Relaxed structures: Sn3Pb2Si3

Hydrostatic pressure was applied to Sn3Pb2Si3. The atoms and the lattice relaxed at each pressure.

Sn3Pb2Si3 (P3m1), relaxed in AM05 (Quantum ESPRESSO):
{"group": "P3m1", "cell": {"a": 4.397, "c": 14.452}, "sites": [["Pb", "1a", 0, 0, 0.2804], ["Pb", "1c", "2/3", "1/3", 0.7234], ["Si", "1a", 0, 0, 0.4672], ["Si", "1a", 0, 0, 0.7842], ["Si", "1c", "2/3", "1/3", 0.2196], ["Sn", "1a", 0, 0, 0.964], ["Sn", "1c", "2/3", "1/3", 0.0399], ["Sn", "1c", "2/3", "1/3", 0.5213]]}

Sn3Pb2Si3 (P3m1), relaxed in MS2 (VASP):
{"group": "P3m1", "cell": {"a": 4.405, "c": 14.487}, "sites": [["Pb", "1a", 0, 0, 0.2806], ["Pb", "1c", "2/3", "1/3", 0.7225], ["Si", "1a", 0, 0, 0.4678], ["Si", "1a", 0, 0, 0.7847], ["Si", "1c", "2/3", "1/3", 0.2189], ["Sn", "1a", 0, 0, 0.9643], ["Sn", "1c", "2/3", "1/3", 0.0394], ["Sn", "1c", "2/3", "1/3", 0.522]]}

Sn3Pb2Si3 (P3m1), relaxed in MS-B86bl (VASP):
{"group": "P3m1", "cell": {"a": 4.425, "c": 14.558}, "sites": [["Pb", "1a", 0, 0, 0.2805], ["Pb", "1c", "2/3", "1/3", 0.7231], ["Si", "1a", 0, 0, 0.467], ["Si", "1a", 0, 0, 0.7844], ["Si", "1c", "2/3", "1/3", 0.2196], ["Sn", "1a", 0, 0, 0.9641], ["Sn", "1c", "2/3", "1/3", 0.0399], ["Sn", "1c", "2/3", "1/3", 0.5214]]}

Sn3Pb2Si3 (P3m1), relaxed in HSE06 (VASP):
{"group": "P3m1", "cell": {"a": 4.393, "c": 14.48}, "sites": [["Pb", "1a", 0, 0, 0.2804], ["Pb", "1c", "2/3", "1/3", 0.7234], ["Si", "1a", 0, 0, 0.4666], ["Si", "1a", 0, 0, 0.7845], ["Si", "1c", "2/3", "1/3", 0.2195], ["Sn", "1a", 0, 0, 0.964], ["Sn", "1c", "2/3", "1/3", 0.0401], ["Sn", "1c", "2/3", "1/3", 0.5216]]}

Sn3Pb2Si3 (P3m1), relaxed in PBEsol+D3 (SIESTA):
{"group": "P3m1", "cell": {"a": 4.396, "c": 14.48}, "sites": [["Pb", "1a", 0, 0, 0.2808], ["Pb", "1c", "2/3", "1/3", 0.7227], ["Si", "1a", 0, 0, 0.4674], ["Si", "1a", 0, 0, 0.7839], ["Si", "1c", "2/3", "1/3", 0.2196], ["Sn", "1a", 0, 0, 0.9636], ["Sn", "1c", "2/3", "1/3", 0.0401], ["Sn", "1c", "2/3", "1/3", 0.5218]]}

Sn3Pb2Si3 (P3m1), at 1 GPa, relaxed in r2SCAN (VASP):
{"group": "P3m1", "cell": {"a": 4.377, "c": 14.428}, "sites": [["Pb", "1a", 0, 0, 0.2807], ["Pb", "1c", "2/3", "1/3", 0.7231], ["Si", "1a", 0, 0, 0.4671], ["Si", "1a", 0, 0, 0.7842], ["Si", "1c", "2/3", "1/3", 0.2196], ["Sn", "1a", 0, 0, 0.9636], ["Sn", "1c", "2/3", "1/3", 0.0404], ["Sn", "1c", "2/3", "1/3", 0.5214]]}

Sn3Pb2Si3 (P3m1), at 1 GPa, relaxed in PBEsol (GPAW):
{"group": "P3m1", "cell": {"a": 4.354, "c": 14.33}, "sites": [["Pb", "1a", 0, 0, 0.2809], ["Pb", "1c", "2/3", "1/3", 0.7228], ["Si", "1a", 0, 0, 0.4674], ["Si", "1a", 0, 0, 0.7835], ["Si", "1c", "2/3", "1/3", 0.2201], ["Sn", "1a", 0, 0, 0.9635], ["Sn", "1c", "2/3", "1/3", 0.0403], ["Sn", "1c", "2/3", "1/3", 0.5215]]}

Sn3Pb2Si3 (P3m1), at 1 GPa, relaxed in MS2 (VASP):
{"group": "P3m1", "cell": {"a": 4.377, "c": 14.401}, "sites": [["Pb", "1a", 0, 0, 0.2808], ["Pb", "1c", "2/3", "1/3", 0.7222], ["Si", "1a", 0, 0, 0.4679], ["Si", "1a", 0, 0, 0.7844], ["Si", "1c", "2/3", "1/3", 0.2192], ["Sn", "1a", 0, 0, 0.9641], ["Sn", "1c", "2/3", "1/3", 0.0396], ["Sn", "1c", "2/3", "1/3", 0.5219]]}

Sn3Pb2Si3 (P3m1), at 1 GPa, relaxed in MS-B86bl (VASP):
{"group": "P3m1", "cell": {"a": 4.392, "c": 14.464}, "sites": [["Pb", "1a", 0, 0, 0.2809], ["Pb", "1c", "2/3", "1/3", 0.7229], ["Si", "1a", 0, 0, 0.4673], ["Si", "1a", 0, 0, 0.7839], ["Si", "1c", "2/3", "1/3", 0.2199], ["Sn", "1a", 0, 0, 0.9635], ["Sn", "1c", "2/3", "1/3", 0.0399], ["Sn", "1c", "2/3", "1/3", 0.5217]]}

Sn3Pb2Si3 (P3m1), at 1 GPa, relaxed in HSE06 (VASP):
{"group": "P3m1", "cell": {"a": 4.365, "c": 14.39}, "sites": [["Pb", "1a", 0, 0, 0.2806], ["Pb", "1c", "2/3", "1/3", 0.7231], ["Si", "1a", 0, 0, 0.4667], ["Si", "1a", 0, 0, 0.7841], ["Si", "1c", "2/3", "1/3", 0.2198], ["Sn", "1a", 0, 0, 0.9637], ["Sn", "1c", "2/3", "1/3", 0.0403], ["Sn", "1c", "2/3", "1/3", 0.5216]]}

Sn3Pb2Si3 (P3m1), at 1 GPa, relaxed in PBEsol+D3 (SIESTA):
{"group": "P3m1", "cell": {"a": 4.367, "c": 14.396}, "sites": [["Pb", "1a", 0, 0, 0.2811], ["Pb", "1c", "2/3", "1/3", 0.7225], ["Si", "1a", 0, 0, 0.4675], ["Si", "1a", 0, 0, 0.7836], ["Si", "1c", "2/3", "1/3", 0.2199], ["Sn", "1a", 0, 0, 0.9633], ["Sn", "1c", "2/3", "1/3", 0.0403], ["Sn", "1c", "2/3", "1/3", 0.5217]]}

Sn3Pb2Si3 (P3m1), at 2 GPa, relaxed in r2SCAN (VASP):
{"group": "P3m1", "cell": {"a": 4.35, "c": 14.349}, "sites": [["Pb", "1a", 0, 0, 0.2809], ["Pb", "1c", "2/3", "1/3", 0.7228], ["Si", "1a", 0, 0, 0.4672], ["Si", "1a", 0, 0, 0.7839], ["Si", "1c", "2/3", "1/3", 0.2198], ["Sn", "1a", 0, 0, 0.9633], ["Sn", "1c", "2/3", "1/3", 0.0406], ["Sn", "1c", "2/3", "1/3", 0.5214]]}

Sn3Pb2Si3 (P3m1), at 2 GPa, relaxed in PBEsol (GPAW):
{"group": "P3m1", "cell": {"a": 4.327, "c": 14.25}, "sites": [["Pb", "1a", 0, 0, 0.2811], ["Pb", "1c", "2/3", "1/3", 0.7226], ["Si", "1a", 0, 0, 0.4675], ["Si", "1a", 0, 0, 0.7833], ["Si", "1c", "2/3", "1/3", 0.2203], ["Sn", "1a", 0, 0, 0.9632], ["Sn", "1c", "2/3", "1/3", 0.0405], ["Sn", "1c", "2/3", "1/3", 0.5215]]}

Sn3Pb2Si3 (P3m1), at 2 GPa, relaxed in MS2 (VASP):
{"group": "P3m1", "cell": {"a": 4.351, "c": 14.323}, "sites": [["Pb", "1a", 0, 0, 0.281], ["Pb", "1c", "2/3", "1/3", 0.7219], ["Si", "1a", 0, 0, 0.4681], ["Si", "1a", 0, 0, 0.7842], ["Si", "1c", "2/3", "1/3", 0.2194], ["Sn", "1a", 0, 0, 0.9638], ["Sn", "1c", "2/3", "1/3", 0.0397], ["Sn", "1c", "2/3", "1/3", 0.5219]]}

Sn3Pb2Si3 (P3m1), at 2 GPa, relaxed in MS-B86bl (VASP):
{"group": "P3m1", "cell": {"a": 4.363, "c": 14.379}, "sites": [["Pb", "1a", 0, 0, 0.2811], ["Pb", "1c", "2/3", "1/3", 0.7227], ["Si", "1a", 0, 0, 0.4675], ["Si", "1a", 0, 0, 0.7835], ["Si", "1c", "2/3", "1/3", 0.2201], ["Sn", "1a", 0, 0, 0.9632], ["Sn", "1c", "2/3", "1/3", 0.0401], ["Sn", "1c", "2/3", "1/3", 0.5219]]}

Sn3Pb2Si3 (P3m1), at 2 GPa, relaxed in PBEsol+D3 (SIESTA):
{"group": "P3m1", "cell": {"a": 4.34, "c": 14.315}, "sites": [["Pb", "1a", 0, 0, 0.2813], ["Pb", "1c", "2/3", "1/3", 0.7223], ["Si", "1a", 0, 0, 0.4676], ["Si", "1a", 0, 0, 0.7833], ["Si", "1c", "2/3", "1/3", 0.2201], ["Sn", "1a", 0, 0, 0.9631], ["Sn", "1c", "2/3", "1/3", 0.0406], ["Sn", "1c", "2/3", "1/3", 0.5217]]}

Sn3Pb2Si3 (P3m1), at 3 GPa, relaxed in r2SCAN (VASP):
{"group": "P3m1", "cell": {"a": 4.325, "c": 14.273}, "sites": [["Pb", "1a", 0, 0, 0.2811], ["Pb", "1c", "2/3", "1/3", 0.7227], ["Si", "1a", 0, 0, 0.4673], ["Si", "1a", 0, 0, 0.7836], ["Si", "1c", "2/3", "1/3", 0.22], ["Sn", "1a", 0, 0, 0.963], ["Sn", "1c", "2/3", "1/3", 0.0408], ["Sn", "1c", "2/3", "1/3", 0.5214]]}

Sn3Pb2Si3 (P3m1), at 3 GPa, relaxed in PBEsol (GPAW):
{"group": "P3m1", "cell": {"a": 4.303, "c": 14.178}, "sites": [["Pb", "1a", 0, 0, 0.2813], ["Pb", "1c", "2/3", "1/3", 0.7224], ["Si", "1a", 0, 0, 0.4677], ["Si", "1a", 0, 0, 0.783], ["Si", "1c", "2/3", "1/3", 0.2205], ["Sn", "1a", 0, 0, 0.963], ["Sn", "1c", "2/3", "1/3", 0.0407], ["Sn", "1c", "2/3", "1/3", 0.5215]]}

Sn3Pb2Si3 (P3m1), at 3 GPa, relaxed in MS2 (VASP):
{"group": "P3m1", "cell": {"a": 4.327, "c": 14.251}, "sites": [["Pb", "1a", 0, 0, 0.2812], ["Pb", "1c", "2/3", "1/3", 0.7217], ["Si", "1a", 0, 0, 0.4682], ["Si", "1a", 0, 0, 0.7839], ["Si", "1c", "2/3", "1/3", 0.2196], ["Sn", "1a", 0, 0, 0.9636], ["Sn", "1c", "2/3", "1/3", 0.0399], ["Sn", "1c", "2/3", "1/3", 0.5219]]}

Sn3Pb2Si3 (P3m1), at 3 GPa, relaxed in MS-B86bl (VASP):
{"group": "P3m1", "cell": {"a": 4.337, "c": 14.3}, "sites": [["Pb", "1a", 0, 0, 0.2812], ["Pb", "1c", "2/3", "1/3", 0.7225], ["Si", "1a", 0, 0, 0.4675], ["Si", "1a", 0, 0, 0.7832], ["Si", "1c", "2/3", "1/3", 0.2203], ["Sn", "1a", 0, 0, 0.9629], ["Sn", "1c", "2/3", "1/3", 0.0404], ["Sn", "1c", "2/3", "1/3", 0.522]]}

Sn3Pb2Si3 (P3m1), at 3 GPa, relaxed in PBEsol+D3 (SIESTA):
{"group": "P3m1", "cell": {"a": 4.315, "c": 14.246}, "sites": [["Pb", "1a", 0, 0, 0.2815], ["Pb", "1c", "2/3", "1/3", 0.7221], ["Si", "1a", 0, 0, 0.4677], ["Si", "1a", 0, 0, 0.7831], ["Si", "1c", "2/3", "1/3", 0.2203], ["Sn", "1a", 0, 0, 0.9628], ["Sn", "1c", "2/3", "1/3", 0.0408], ["Sn", "1c", "2/3", "1/3", 0.5217]]}

Sn3Pb2Si3 (P3m1), at 4 GPa, relaxed in r2SCAN (VASP):
{"group": "P3m1", "cell": {"a": 4.302, "c": 14.204}, "sites": [["Pb", "1a", 0, 0, 0.2813], ["Pb", "1c", "2/3", "1/3", 0.7224], ["Si", "1a", 0, 0, 0.4674], ["Si", "1a", 0, 0, 0.7834], ["Si", "1c", "2/3", "1/3", 0.2202], ["Sn", "1a", 0, 0, 0.9628], ["Sn", "1c", "2/3", "1/3", 0.0409], ["Sn", "1c", "2/3", "1/3", 0.5214]]}

Sn3Pb2Si3 (P3m1), at 4 GPa, relaxed in PBEsol (GPAW):
{"group": "P3m1", "cell": {"a": 4.28, "c": 14.111}, "sites": [["Pb", "1a", 0, 0, 0.2815], ["Pb", "1c", "2/3", "1/3", 0.7222], ["Si", "1a", 0, 0, 0.4678], ["Si", "1a", 0, 0, 0.7828], ["Si", "1c", "2/3", "1/3", 0.2207], ["Sn", "1a", 0, 0, 0.9627], ["Sn", "1c", "2/3", "1/3", 0.0409], ["Sn", "1c", "2/3", "1/3", 0.5215]]}

Sn3Pb2Si3 (P3m1), at 4 GPa, relaxed in AM05 (Quantum ESPRESSO):
{"group": "P3m1", "cell": {"a": 4.29, "c": 14.128}, "sites": [["Pb", "1a", 0, 0, 0.2812], ["Pb", "1c", "2/3", "1/3", 0.7224], ["Si", "1a", 0, 0, 0.4677], ["Si", "1a", 0, 0, 0.783], ["Si", "1c", "2/3", "1/3", 0.2206], ["Sn", "1a", 0, 0, 0.963], ["Sn", "1c", "2/3", "1/3", 0.0408], ["Sn", "1c", "2/3", "1/3", 0.5213]]}

Sn3Pb2Si3 (P3m1), at 4 GPa, relaxed in MS2 (VASP):
{"group": "P3m1", "cell": {"a": 4.305, "c": 14.185}, "sites": [["Pb", "1a", 0, 0, 0.2814], ["Pb", "1c", "2/3", "1/3", 0.7215], ["Si", "1a", 0, 0, 0.4682], ["Si", "1a", 0, 0, 0.7838], ["Si", "1c", "2/3", "1/3", 0.2198], ["Sn", "1a", 0, 0, 0.9634], ["Sn", "1c", "2/3", "1/3", 0.0401], ["Sn", "1c", "2/3", "1/3", 0.5219]]}

Sn3Pb2Si3 (P3m1), at 4 GPa, relaxed in MS-B86bl (VASP):
{"group": "P3m1", "cell": {"a": 4.314, "c": 14.226}, "sites": [["Pb", "1a", 0, 0, 0.2813], ["Pb", "1c", "2/3", "1/3", 0.7223], ["Si", "1a", 0, 0, 0.4675], ["Si", "1a", 0, 0, 0.783], ["Si", "1c", "2/3", "1/3", 0.2205], ["Sn", "1a", 0, 0, 0.9628], ["Sn", "1c", "2/3", "1/3", 0.0406], ["Sn", "1c", "2/3", "1/3", 0.522]]}

Sn3Pb2Si3 (P3m1), at 4 GPa, relaxed in PBEsol+D3 (SIESTA):
{"group": "P3m1", "cell": {"a": 4.293, "c": 14.179}, "sites": [["Pb", "1a", 0, 0, 0.2817], ["Pb", "1c", "2/3", "1/3", 0.7219], ["Si", "1a", 0, 0, 0.4678], ["Si", "1a", 0, 0, 0.7829], ["Si", "1c", "2/3", "1/3", 0.2205], ["Sn", "1a", 0, 0, 0.9626], ["Sn", "1c", "2/3", "1/3", 0.041], ["Sn", "1c", "2/3", "1/3", 0.5216]]}
